Computed properties of CsAuPbTe2 (Cmme)

CsAuPbTe2 was derived from CsAuCdTe2 (Cmme) by replacing Cd by Pb.

Method
We optimised the atoms and lattice with plane-wave HSE06 in our DFT code, keeping the symmetry. We then ran r2SCAN+D3(BJ) (GPAW) on the result. For comparison we relaxed it with r2SCAN (our DFT code) and the machine-learned potential SevenNet-0.

Computing times, on virtual CPUs of a shared AMD EPYC server
Method | k-points | One run
HSE06 (our DFT code) | 4×4×4 | 55 s on 6 CPUs
r2SCAN (our DFT code) | 4×4×4 | 86 s on 1 CPU
r2SCAN+D3(BJ) (GPAW) | 4×4×4 | not given
sX-LDA (VASP) | 2×2×2 | not given
SevenNet-0 | n/a | under 1 s on 1 CPU
One run is the wall time to compute the 10-atom cell from scratch, at fixed geometry with those k-points, plus any analysis of its bands, orbitals and charges, which differs between methods.

A machine-learned potential finds that this structure, once disturbed, distorts and gains at least 18 meV per atom. Spin-orbit coupling is left out of the properties listed below, though the crystal holds Pb and Te.

Structure
The crystal is orthorhombic, Cmme (No. 67), with a = 7.761 Å, b = 16.517 Å, c = 6.567 Å. Its sites are Pb 4a (1/4, 0, 0); Te 8m (0, 0.1190, 0.242); Cs 4g (0, 1/4, 0.737); Au 4d (0, 0, 1/2).

Properties
Property | Method and value
Band gap (eV) | HSE06 gives 1.00, r2SCAN gives 0.73, r2SCAN+D3(BJ) gives 0.76
Formation energy (eV/atom) | HSE06 gives −0.595, r2SCAN gives −0.628, SevenNet-0 gives −0.598
Volume per atom (Å³) | HSE06 gives 42.09, r2SCAN gives 40.89, SevenNet-0 gives 41.97
Harmonic-mean electron mass (m_e) | r2SCAN gives 0.457
Harmonic-mean hole mass (m_e) | r2SCAN gives 0.69
Highest TO phonon at Γ (cm⁻¹) | HSE06 gives 190, r2SCAN gives 189, SevenNet-0 gives 167

In HSE06 the gap is indirect. LDA in the program VASP disagrees on the band gap, giving 0.03 eV. PBEsol in our DFT code disagrees on the band gap, giving 0.27 eV.

Stability
At 0 K, HSE06 finds a vibration that is very soft or unstable.